Relaxed structures: Ta4NbMo5

Shear strain was applied to Ta4NbMo5 between [100] and [001]. The strain is the decrease of the right angle between them, in hundredths of a radian. Only the atoms relaxed in the strained cells.

Ta4NbMo5 (P4/mmm), relaxed in PBEsol (VASP):
{"group": "P4/mmm", "cell": {"a": 3.197, "c": 15.968}, "sites": [["Mo", "1d", 0.5, 0.5, 0.5], ["Mo", "2h", 0.5, 0.5, 0.0997], ["Mo", "2h", 0.5, 0.5, 0.2999], ["Nb", "1a", 0, 0, 0], ["Ta", "2g", 0, 0, 0.2], ["Ta", "2g", 0, 0, 0.4]]}

Ta4NbMo5 (P4/mmm), +0.75% shear strain between [100] and [001], relaxed in r2SCAN (VASP):
{"group": "P2/m", "cell": {"a": 3.222, "b": 3.222, "c": 16.078, "beta": 90.43}, "sites": [["Mo", "1h", 0.5, 0.5, 0.5], ["Mo", "2n", 0.4997, 0.5, 0.7], ["Mo", "2n", 0.4998, 0.5, 0.0998], ["Nb", "1a", 0, 0, 0], ["Ta", "2m", 0.0001, 0, 0.2002], ["Ta", "2m", 0.0002, 0, 0.4]]}

Ta4NbMo5 (P4/mmm), +0.75% shear strain between [100] and [001], relaxed in PBEsol (VASP):
{"group": "P2/m", "cell": {"a": 3.197, "b": 3.197, "c": 15.969, "beta": 90.43}, "sites": [["Mo", "1h", 0.5, 0.5, 0.5], ["Mo", "2n", 0.4997, 0.5, 0.0997], ["Mo", "2n", 0.4999, 0.5, 0.7001], ["Nb", "1a", 0, 0, 0], ["Ta", "2m", 0.0001, 0, 0.4], ["Ta", "2m", 0.0001, 0, 0.8]]}

Ta4NbMo5 (P4/mmm), +1.5% shear strain between [100] and [001], relaxed in r2SCAN (VASP):
{"group": "P2/m", "cell": {"a": 3.222, "b": 3.222, "c": 16.079, "beta": 90.86}, "sites": [["Mo", "1h", 0.5, 0.5, 0.5], ["Mo", "2n", 0.4994, 0.5, 0.0998], ["Mo", "2n", 0.4998, 0.5, 0.7], ["Nb", "1a", 0, 0, 0], ["Ta", "2m", 0.0002, 0, 0.7998], ["Ta", "2m", 0.0002, 0, 0.4]]}

Ta4NbMo5 (P4/mmm), +1.5% shear strain between [100] and [001], relaxed in PBEsol (VASP):
{"group": "P2/m", "cell": {"a": 3.197, "b": 3.197, "c": 15.969, "beta": 90.86}, "sites": [["Mo", "1h", 0.5, 0.5, 0.5], ["Mo", "2n", 0.4992, 0.5, 0.0997], ["Mo", "2n", 0.5, 0.5, 0.7001], ["Nb", "1a", 0, 0, 0], ["Ta", "2m", 0.0001, 0, 0.4], ["Ta", "2m", 0.0004, 0, 0.8]]}

Ta4NbMo5 (P4/mmm), +2.25% shear strain between [100] and [001], relaxed in r2SCAN (VASP):
{"group": "P2/m", "cell": {"a": 3.222, "b": 3.222, "c": 16.079, "beta": 91.29}, "sites": [["Mo", "1h", 0.5, 0.5, 0.5], ["Mo", "2n", 0.499, 0.5, 0.0998], ["Mo", "2n", 0.4997, 0.5, 0.7], ["Nb", "1a", 0, 0, 0], ["Ta", "2m", 0.0003, 0, 0.4], ["Ta", "2m", 0.0004, 0, 0.7998]]}

Ta4NbMo5 (P4/mmm), +2.25% shear strain between [100] and [001], relaxed in PBEsol (VASP):
{"group": "P2/m", "cell": {"a": 3.197, "b": 3.197, "c": 15.969, "beta": 91.29}, "sites": [["Mo", "1h", 0.5, 0.5, 0.5], ["Mo", "2n", 0.4988, 0.5, 0.0997], ["Mo", "2n", 0.4999, 0.5, 0.2999], ["Nb", "1a", 0, 0, 0], ["Ta", "2m", 0, 0, 0.4], ["Ta", "2m", 0.0007, 0, 0.8]]}
